Relaxed structures: MnCoPtNi

Biaxial strain was applied to MnCoPtNi in the (001) plane. Positive strain is tensile. Indices refer to the conventional cell of the ordered crystal (Pmmm). On the tetragonal axes of the simpler crystal in which Mn and Co aren't told apart, (001) is of the type {001}. The atoms and the rest of the lattice relaxed, so that the only stress is the imposed one.

MnCoPtNi (Pmmm), spin-polarized, relaxed in vdW-DF2 (SIESTA):
{"group": "Pmmm", "cell": {"a": 3.814, "b": 3.819, "c": 3.842}, "sites": [["Co", "1g", 0, 0.5, 0.5], ["Mn", "1a", 0, 0, 0], ["Ni", "1d", 0.5, 0, 0.5], ["Pt", "1f", 0.5, 0.5, 0]]}

MnCoPtNi (Pmmm), +1.5% biaxial strain in the (001) plane, spin-polarized, relaxed in PBE (GPAW):
{"group": "Pmmm", "cell": {"a": 3.679, "b": 3.736, "c": 3.75}, "sites": [["Co", "1g", 0, 0.5, 0.5], ["Mn", "1a", 0, 0, 0], ["Ni", "1d", 0.5, 0, 0.5], ["Pt", "1f", 0.5, 0.5, 0]]}

MnCoPtNi (Pmmm), +1.5% biaxial strain in the (001) plane, spin-polarized, relaxed in LDA (VASP) (doubtful):
{"group": "Pmmm", "cell": {"a": 3.581, "b": 3.6, "c": 3.621}, "sites": [["Co", "1g", 0, 0.5, 0.5], ["Mn", "1a", 0, 0, 0], ["Ni", "1f", 0.5, 0.5, 0], ["Pt", "1d", 0.5, 0, 0.5]]}

MnCoPtNi (Pmmm), +1.5% biaxial strain in the (001) plane, spin-polarized, relaxed in vdW-DF2 (SIESTA):
{"group": "Pmmm", "cell": {"a": 3.749, "b": 3.877, "c": 3.899}, "sites": [["Co", "1g", 0, 0.5, 0.5], ["Mn", "1a", 0, 0, 0], ["Ni", "1d", 0.5, 0, 0.5], ["Pt", "1f", 0.5, 0.5, 0]]}

MnCoPtNi (Pmmm), +3% biaxial strain in the (001) plane, spin-polarized, relaxed in PBE (GPAW):
{"group": "Pmmm", "cell": {"a": 3.625, "b": 3.792, "c": 3.805}, "sites": [["Co", "1g", 0, 0.5, 0.5], ["Mn", "1a", 0, 0, 0], ["Ni", "1d", 0.5, 0, 0.5], ["Pt", "1f", 0.5, 0.5, 0]]}

MnCoPtNi (Pmmm), +3% biaxial strain in the (001) plane, spin-polarized, relaxed in LDA (VASP) (doubtful):
{"group": "Pmmm", "cell": {"a": 3.527, "b": 3.653, "c": 3.674}, "sites": [["Co", "1g", 0, 0.5, 0.5], ["Mn", "1a", 0, 0, 0], ["Ni", "1f", 0.5, 0.5, 0], ["Pt", "1d", 0.5, 0, 0.5]]}

MnCoPtNi (Pmmm), +3% biaxial strain in the (001) plane, spin-polarized, relaxed in vdW-DF2 (SIESTA):
{"group": "Pmmm", "cell": {"a": 3.686, "b": 3.935, "c": 3.957}, "sites": [["Co", "1g", 0, 0.5, 0.5], ["Mn", "1a", 0, 0, 0], ["Ni", "1d", 0.5, 0, 0.5], ["Pt", "1f", 0.5, 0.5, 0]]}

MnCoPtNi (Pmmm), +4.5% biaxial strain in the (001) plane, spin-polarized, relaxed in PBE (GPAW):
{"group": "Pmmm", "cell": {"a": 3.567, "b": 3.847, "c": 3.861}, "sites": [["Co", "1g", 0, 0.5, 0.5], ["Mn", "1a", 0, 0, 0], ["Ni", "1d", 0.5, 0, 0.5], ["Pt", "1f", 0.5, 0.5, 0]]}

MnCoPtNi (Pmmm), +4.5% biaxial strain in the (001) plane, spin-polarized, relaxed in LDA (VASP) (doubtful):
{"group": "Pmmm", "cell": {"a": 3.47, "b": 3.706, "c": 3.728}, "sites": [["Co", "1g", 0, 0.5, 0.5], ["Mn", "1a", 0, 0, 0], ["Ni", "1f", 0.5, 0.5, 0], ["Pt", "1d", 0.5, 0, 0.5]]}

MnCoPtNi (Pmmm), +4.5% biaxial strain in the (001) plane, spin-polarized, relaxed in vdW-DF2 (SIESTA):
{"group": "Pmmm", "cell": {"a": 3.618, "b": 3.992, "c": 4.015}, "sites": [["Co", "1g", 0, 0.5, 0.5], ["Mn", "1a", 0, 0, 0], ["Ni", "1d", 0.5, 0, 0.5], ["Pt", "1f", 0.5, 0.5, 0]]}

MnCoPtNi (Pmmm), +4.5% biaxial strain in the (001) plane, other dimensions held, spin-polarized, relaxed in PBE (GPAW):
{"group": "Pmmm", "cell": {"a": 3.729, "b": 3.847, "c": 3.861}, "sites": [["Co", "1g", 0, 0.5, 0.5], ["Mn", "1a", 0, 0, 0], ["Ni", "1d", 0.5, 0, 0.5], ["Pt", "1f", 0.5, 0.5, 0]]}

MnCoPtNi (Pmmm), +4.5% biaxial strain in the (001) plane, other dimensions held, spin-polarized, relaxed in LDA (VASP) (doubtful):
{"group": "Pmmm", "cell": {"a": 3.636, "b": 3.706, "c": 3.728}, "sites": [["Co", "1g", 0, 0.5, 0.5], ["Mn", "1a", 0, 0, 0], ["Ni", "1f", 0.5, 0.5, 0], ["Pt", "1d", 0.5, 0, 0.5]]}

MnCoPtNi (Pmmm), +4.5% biaxial strain in the (001) plane, other dimensions held, spin-polarized, relaxed in vdW-DF2 (SIESTA):
{"group": "Pmmm", "cell": {"a": 3.815, "b": 3.992, "c": 4.015}, "sites": [["Co", "1g", 0, 0.5, 0.5], ["Mn", "1a", 0, 0, 0], ["Ni", "1d", 0.5, 0, 0.5], ["Pt", "1f", 0.5, 0.5, 0]]}
